Monoclinic AuAsSe from first principles

This crystal was derived from AgAsSe (P21) by replacing Ag by Au.

Method
Structure relaxed by r2SCAN in the program VASP. Also run on that structure: the hybrid HSE06 (VASP). Relaxed separately: PBEsol (GPAW).

Computing times, on virtual CPUs of a shared AMD EPYC server
Method | k-points | One run
r2SCAN (VASP) | 9×9×4 | not given
r2SCAN (GPAW) | 9×9×4 | 7 min on 6 CPUs
PBEsol (GPAW) | 9×9×4 | 3.6 min on 4 CPUs
MS0 (VASP) | 9×9×4 | not given
HSE06 (VASP) | 8×8×4 | not given
One run is the wall time to compute the 6-atom cell from scratch, at fixed geometry with those k-points, plus any analysis of its bands, orbitals and charges, which differs between methods. HSE06 (VASP) takes its exact exchange from every second k-point along each axis.

A machine-learned potential finds that this structure, once disturbed, distorts and gains at least 63 meV per atom. HSE06 tends to make a metal's bands too wide and its moments too large, so a GGA is often nearer to measurement. The density of states is a broadened average over interpolated bands, and can be 20% or more from the value at the Fermi level itself.

Structure
The crystal is monoclinic (P21/m). Its primitive cell in JSON:
{"lattice_angstrom": [[4.0117, 0.0, 0.2225], [0.0, 3.7436, 0.0], [0.1017, 0.0, 8.3317]], "species": ["As", "As", "Se", "Se", "Au", "Au"], "fractional": [[0.3018, 0.6568, 0.0305], [0.6982, 0.1568, 0.9695], [0.23, 0.6568, 0.6469], [0.77, 0.1568, 0.3531], [0.2727, 0.6568, 0.3333], [0.7273, 0.1568, 0.6667]]}

Properties
Property | Method and value
Formation energy (eV/atom) | r2SCAN gives 0.031, PBEsol gives 0.010
Volume per atom (Å³) | r2SCAN gives 20.84, PBEsol gives 19.98
Density of states at E_F (states/eV per atom) | r2SCAN gives 0.43, HSE06 gives 0.35, PBEsol gives 0.37

It has no band gap in r2SCAN, and the states at the Fermi level are mainly Se p and Au d. It has none in HSE06 either. The machine-learned potential SevenNet-0 has no result, as it relaxes the crystal to another structure.

Stability
In r2SCAN it is unstable against its elements.